Relaxed structures: Hf5SSe5Te4

In Hf5SSe5Te4, every Hf atom was replaced by Ti, Ge, Zr or Sn. Each began in the structure of Hf5SSe5Te4, and the atoms and the lattice relaxed within its symmetry.

Hf5SSe5Te4 (P3m1), relaxed in rev-vdW-DF2 (VASP):
{"group": "P3m1", "cell": {"a": 3.786, "c": 31.986}, "sites": [["Hf", "1a", 0, 0, 0.0031], ["Hf", "1a", 0, 0, 0.2077], ["Hf", "1a", 0, 0, 0.3903], ["Hf", "1a", 0, 0, 0.5941], ["Hf", "1a", 0, 0, 0.7996], ["S", "1b", "1/3", "2/3", 0.2497], ["Se", "1b", "1/3", "2/3", 0.8485], ["Se", "1c", "2/3", "1/3", 0.158], ["Se", "1c", "2/3", "1/3", 0.3431], ["Se", "1c", "2/3", "1/3", 0.5467], ["Se", "1c", "2/3", "1/3", 0.7508], ["Te", "1b", "1/3", "2/3", 0.0609], ["Te", "1b", "1/3", "2/3", 0.4492], ["Te", "1b", "1/3", "2/3", 0.6529], ["Te", "1c", "2/3", "1/3", 0.9454]]}

Ti5SSe5Te4 (P3m1), relaxed in r2SCAN+D3(BJ) (VASP):
{"group": "P3m1", "cell": {"a": 3.609, "c": 31.426}, "sites": [["S", "1b", "1/3", "2/3", 0.2494], ["Se", "1b", "1/3", "2/3", 0.8479], ["Se", "1c", "2/3", "1/3", 0.1599], ["Se", "1c", "2/3", "1/3", 0.3429], ["Se", "1c", "2/3", "1/3", 0.5477], ["Se", "1c", "2/3", "1/3", 0.7528], ["Te", "1b", "1/3", "2/3", 0.0603], ["Te", "1b", "1/3", "2/3", 0.4464], ["Te", "1b", "1/3", "2/3", 0.6514], ["Te", "1c", "2/3", "1/3", 0.9473], ["Ti", "1a", 0, 0, 0.0038], ["Ti", "1a", 0, 0, 0.2087], ["Ti", "1a", 0, 0, 0.388], ["Ti", "1a", 0, 0, 0.593], ["Ti", "1a", 0, 0, 0.8003]]}

Ti5SSe5Te4 (P3m1), relaxed in rev-vdW-DF2 (VASP):
{"group": "P3m1", "cell": {"a": 3.588, "c": 31.224}, "sites": [["S", "1b", "1/3", "2/3", 0.2495], ["Se", "1b", "1/3", "2/3", 0.8496], ["Se", "1c", "2/3", "1/3", 0.1578], ["Se", "1c", "2/3", "1/3", 0.3417], ["Se", "1c", "2/3", "1/3", 0.547], ["Se", "1c", "2/3", "1/3", 0.7519], ["Te", "1b", "1/3", "2/3", 0.0615], ["Te", "1b", "1/3", "2/3", 0.4477], ["Te", "1b", "1/3", "2/3", 0.6532], ["Te", "1c", "2/3", "1/3", 0.9461], ["Ti", "1a", 0, 0, 0.0038], ["Ti", "1a", 0, 0, 0.208], ["Ti", "1a", 0, 0, 0.388], ["Ti", "1a", 0, 0, 0.5936], ["Ti", "1a", 0, 0, 0.8006]]}

Ge5SSe5Te4 (P3m1), unstable to distortion according to a learned potential, relaxed in rev-vdW-DF2 (VASP):
{"group": "P3m1", "cell": {"a": 3.631, "c": 31.741}, "sites": [["Ge", "1a", 0, 0, 0.0033], ["Ge", "1a", 0, 0, 0.2076], ["Ge", "1a", 0, 0, 0.384], ["Ge", "1a", 0, 0, 0.5921], ["Ge", "1a", 0, 0, 0.8007], ["S", "1b", "1/3", "2/3", 0.2509], ["Se", "1b", "1/3", "2/3", 0.8492], ["Se", "1c", "2/3", "1/3", 0.1594], ["Se", "1c", "2/3", "1/3", 0.3377], ["Se", "1c", "2/3", "1/3", 0.5449], ["Se", "1c", "2/3", "1/3", 0.7524], ["Te", "1b", "1/3", "2/3", 0.0644], ["Te", "1b", "1/3", "2/3", 0.4525], ["Te", "1b", "1/3", "2/3", 0.659], ["Te", "1c", "2/3", "1/3", 0.9419]]}

Zr5SSe5Te4 (P3m1), relaxed in rev-vdW-DF2 (VASP):
{"group": "P3m1", "cell": {"a": 3.808, "c": 31.865}, "sites": [["S", "1b", "1/3", "2/3", 0.25], ["Se", "1b", "1/3", "2/3", 0.8493], ["Se", "1c", "2/3", "1/3", 0.1569], ["Se", "1c", "2/3", "1/3", 0.3426], ["Se", "1c", "2/3", "1/3", 0.5461], ["Se", "1c", "2/3", "1/3", 0.7501], ["Te", "1b", "1/3", "2/3", 0.0617], ["Te", "1b", "1/3", "2/3", 0.4504], ["Te", "1b", "1/3", "2/3", 0.6542], ["Te", "1c", "2/3", "1/3", 0.9442], ["Zr", "1a", 0, 0, 0.0029], ["Zr", "1a", 0, 0, 0.2074], ["Zr", "1a", 0, 0, 0.3903], ["Zr", "1a", 0, 0, 0.5942], ["Zr", "1a", 0, 0, 0.7997]]}

Sn5SSe5Te4 (P3m1), relaxed in r2SCAN+D3(BJ) (VASP):
{"group": "P3m1", "cell": {"a": 3.918, "c": 31.974}, "sites": [["S", "1b", "1/3", "2/3", 0.2518], ["Se", "1b", "1/3", "2/3", 0.8482], ["Se", "1c", "2/3", "1/3", 0.1603], ["Se", "1c", "2/3", "1/3", 0.3412], ["Se", "1c", "2/3", "1/3", 0.5455], ["Se", "1c", "2/3", "1/3", 0.7511], ["Sn", "1a", 0, 0, 0.004], ["Sn", "1a", 0, 0, 0.2086], ["Sn", "1a", 0, 0, 0.3898], ["Sn", "1a", 0, 0, 0.5944], ["Sn", "1a", 0, 0, 0.7996], ["Te", "1b", "1/3", "2/3", 0.0611], ["Te", "1b", "1/3", "2/3", 0.4466], ["Te", "1b", "1/3", "2/3", 0.6509], ["Te", "1c", "2/3", "1/3", 0.9469]]}

Sn5SSe5Te4 (P3m1), relaxed in rev-vdW-DF2 (VASP):
{"group": "P3m1", "cell": {"a": 3.936, "c": 31.326}, "sites": [["S", "1b", "1/3", "2/3", 0.2538], ["Se", "1b", "1/3", "2/3", 0.8512], ["Se", "1c", "2/3", "1/3", 0.1579], ["Se", "1c", "2/3", "1/3", 0.3384], ["Se", "1c", "2/3", "1/3", 0.5425], ["Se", "1c", "2/3", "1/3", 0.7494], ["Sn", "1a", 0, 0, 0.0041], ["Sn", "1a", 0, 0, 0.2086], ["Sn", "1a", 0, 0, 0.3888], ["Sn", "1a", 0, 0, 0.5937], ["Sn", "1a", 0, 0, 0.8002], ["Te", "1b", "1/3", "2/3", 0.0643], ["Te", "1b", "1/3", "2/3", 0.4493], ["Te", "1b", "1/3", "2/3", 0.6538], ["Te", "1c", "2/3", "1/3", 0.9439]]}

Ti5SSe5Te4 (P3m1), held on the lattice of Hf5SSe5Te4, relaxed in r2SCAN+D3(BJ) (VASP):
{"group": "P3m1", "cell": {"a": 3.806, "c": 32.15}, "sites": [["S", "1b", "1/3", "2/3", 0.2448], ["Se", "1b", "1/3", "2/3", 0.8454], ["Se", "1c", "2/3", "1/3", 0.1623], ["Se", "1c", "2/3", "1/3", 0.3462], ["Se", "1c", "2/3", "1/3", 0.5517], ["Se", "1c", "2/3", "1/3", 0.757], ["Te", "1b", "1/3", "2/3", 0.057], ["Te", "1b", "1/3", "2/3", 0.4426], ["Te", "1b", "1/3", "2/3", 0.6482], ["Te", "1c", "2/3", "1/3", 0.9511], ["Ti", "1a", 0, 0, 0.0041], ["Ti", "1a", 0, 0, 0.2081], ["Ti", "1a", 0, 0, 0.3873], ["Ti", "1a", 0, 0, 0.593], ["Ti", "1a", 0, 0, 0.8011]]}

Ti5SSe5Te4 (P3m1), held on the lattice of Hf5SSe5Te4, relaxed in rev-vdW-DF2 (VASP):
{"group": "P3m1", "cell": {"a": 3.786, "c": 31.983}, "sites": [["S", "1b", "1/3", "2/3", 0.2422], ["Se", "1b", "1/3", "2/3", 0.8476], ["Se", "1c", "2/3", "1/3", 0.1578], ["Se", "1c", "2/3", "1/3", 0.346], ["Se", "1c", "2/3", "1/3", 0.5539], ["Se", "1c", "2/3", "1/3", 0.757], ["Te", "1b", "1/3", "2/3", 0.0564], ["Te", "1b", "1/3", "2/3", 0.4445], ["Te", "1b", "1/3", "2/3", 0.6525], ["Te", "1c", "2/3", "1/3", 0.9483], ["Ti", "1a", 0, 0, 0.0024], ["Ti", "1a", 0, 0, 0.205], ["Ti", "1a", 0, 0, 0.388], ["Ti", "1a", 0, 0, 0.5961], ["Ti", "1a", 0, 0, 0.8021]]}
